Relaxed structures: Ba2TiRuO6

In Ba2TiRuO6, one Ti atom in 4 was replaced by Nb or Bi. All runs used one cell of 40 atoms, in which the atoms and the lattice relaxed.

Ba2TiRuO6 (P4/mmm), spin-polarized, relaxed in PBE:
{"group": "P4/mmm", "cell": {"a": 4.005, "c": 8.09}, "sites": [["Ba", "2h", 0.5, 0.5, 0.2481], ["O", "2e", 0, 0.5, 0.5], ["O", "2f", 0, 0.5, 0], ["O", "2g", 0, 0, 0.2459], ["Ru", "1b", 0, 0, 0.5], ["Ti", "1a", 0, 0, 0]]}

Nb substituting for Ti in Ba2TiRuO6 (P4/mmm), 1 in 4, spin-polarized, relaxed in PBE:
{"group": "I4/mmm", "cell": {"a": 8.061, "c": 16.184}, "sites": [["Ba", "16m", 0.2467, 0.2467, 0.3734], ["Nb", "2a", 0, 0, 0], ["O", "4e", 0, 0, 0.1227], ["O", "4e", 0, 0, 0.3777], ["O", "8g", 0, 0.5, 0.1218], ["O", "8i", 0, 0.2494, 0], ["O", "8j", 0, 0.2506, 0.5], ["O", "16n", 0, 0.2501, 0.2495], ["Ru", "4d", 0, 0.5, 0.25], ["Ru", "4e", 0, 0, 0.2504], ["Ti", "2b", 0, 0, 0.5], ["Ti", "4c", 0, 0.5, 0]]}

Bi substituting for Ti in Ba2TiRuO6 (P4/mmm), 1 in 4, spin-polarized, relaxed in PBE:
{"group": "I4/mmm", "cell": {"a": 8.189, "c": 16.367}, "sites": [["Ba", "16m", 0.2464, 0.2464, 0.3742], ["Bi", "2a", 0, 0, 0], ["O", "4e", 0, 0, 0.1372], ["O", "4e", 0, 0, 0.3786], ["O", "8g", 0, 0.5, 0.1266], ["O", "8i", 0, 0.272, 0], ["O", "8j", 0, 0.2476, 0.5], ["O", "16n", 0, 0.2501, 0.2529], ["Ru", "4d", 0, 0.5, 0.25], ["Ru", "4e", 0, 0, 0.2547], ["Ti", "2b", 0, 0, 0.5], ["Ti", "4c", 0, 0.5, 0]]}
